Computed properties of CaGeBr6 (Fm-3m)

This crystal was built from SrGeF6 (Fm-3m) by replacing F by Br, then replacing Sr by Ca.

How was it computed?
We optimised the atoms and lattice with plane-wave HSE06 in our DFT code, keeping the symmetry. We then ran G0W0@r2SCAN (VASP) on the result. For comparison we relaxed it with r2SCAN (our DFT code).

Computing times, on virtual CPUs of a shared AMD EPYC server
Method | k-points | One run
HSE06 (our DFT code) | 4×4×4 | 1.7 min on 2 CPUs
HSE06 (VASP) | 2×2×2 | not given
r2SCAN (our DFT code) | 4×4×4 | 21 s on 1 CPU
MS2 (GPAW) | 4×4×4 | not given
HSE12 (VASP) | 2×2×2 | not given
G0W0@r2SCAN (VASP) | 2×2×2 | not given
evGW0@r2SCAN (VASP) | 2×2×2 | not given
One run is the wall time to compute the 8-atom cell from scratch, at fixed geometry with those k-points, plus any analysis of its bands, orbitals and charges, which differs between methods. Semilocal runs correct the energies, forces and stresses of HSE06 (VASP) for a coarse k-mesh, and a single run's time leaves them out.

A machine-learned potential finds that this structure, once disturbed, distorts and gains at least 114 meV per atom. The G0W0@r2SCAN gap is rough, as its basis and k-mesh aren't fully converged. The formation energy's elemental references include the Br2 molecule.

Where are the atoms?
{"space_group": "Fm-3m (No. 225)", "abc_angstrom": [10.753, 10.753, 10.753], "angles": [90, 90, 90], "sites": [["Br", "24e", 0, 0, 0.2699], ["Ge", "4b", 0, 0, 0.5], ["Ca", "4a", 0, 0, 0]]}

Ca has 6 Br at 2.90 Å; Ge has 6 Br at 2.47 Å.

What does the calculation predict?
Band gap (eV): HSE06 gives 0.97, G0W0@r2SCAN gives 2.08, r2SCAN gives 0.28
Formation energy (eV/atom): HSE06 gives −0.975, r2SCAN gives −1.084
Volume per atom (Å³): HSE06 gives 38.86, r2SCAN gives 38.63

In HSE06 the gap is direct; the valence edge is mainly Br p; the conduction edge is mainly Br p and Ge s. The self-consistent evGW0@r2SCAN in the program VASP gives a band gap of 2.39 eV.

What is known of its stability?
At 0 K, PBEsol in our DFT code finds it unstable, with imaginary vibration at the zone centre (down to 47i cm⁻¹).